Relaxed structures: Ti2Te3

In Ti2Te3, every Ti atom was replaced by Cr, Fe or Ru. Each began in the structure of Ti2Te3, and the atoms and the lattice relaxed within its symmetry.

Ti2Te3 (R-3), relaxed in PBEsol (our DFT code):
{"group": "R-3", "cell": {"a": 6.635, "c": 18.753}, "sites": [["Te", "18f", 0.0029, 0.6541, 0.9219], ["Ti", "3a", 0, 0, 0], ["Ti", "3b", 0, 0, 0.5], ["Ti", "6c", 0, 0, 0.1602]]}

Cr2Te3 (R-3), spin-polarized, relaxed in r2SCAN (VASP):
{"group": "R-3", "cell": {"a": 6.902, "c": 18.7}, "sites": [["Cr", "3a", 0, 0, 0], ["Cr", "3b", 0, 0, 0.5], ["Cr", "6c", 0, 0, 0.1726], ["Te", "18f", 0.0031, 0.3415, 0.7527]]}

Fe2Te3 (R-3), spin-polarized, relaxed in r2SCAN (VASP) (doubtful):
{"group": "R-3", "cell": {"a": 6.928, "c": 16.299}, "sites": [["Fe", "3a", 0, 0, 0], ["Fe", "3b", 0, 0, 0.5], ["Fe", "6c", 0, 0, 0.16], ["Te", "18f", 0.0031, 0.3461, 0.0837]]}

Ru2Te3 (R-3), relaxed in r2SCAN (VASP):
{"group": "R-3", "cell": {"a": 6.881, "c": 16.647}, "sites": [["Ru", "3a", 0, 0, 0], ["Ru", "3b", 0, 0, 0.5], ["Ru", "6c", 0, 0, 0.1703], ["Te", "18f", 0.0009, 0.6701, 0.581]]}

Cr2Te3 (R-3), held on the lattice of Ti2Te3, spin-polarized, relaxed in PBEsol (our DFT code):
{"group": "R-3", "cell": {"a": 6.635, "c": 18.753}, "sites": [["Cr", "3a", 0, 0, 0], ["Cr", "3b", 0, 0, 0.5], ["Cr", "6c", 0, 0, 0.1697], ["Te", "18f", 0.0011, 0.6698, 0.5824]]}

Cr2Te3 (R-3), held on the lattice of Ti2Te3, spin-polarized, relaxed in r2SCAN (VASP):
{"group": "R-3", "cell": {"a": 6.797, "c": 19.01}, "sites": [["Cr", "3a", 0, 0, 0], ["Cr", "3b", 0, 0, 0.5], ["Cr", "6c", 0, 0, 0.1716], ["Te", "18f", 0.0017, 0.3396, 0.7524]]}
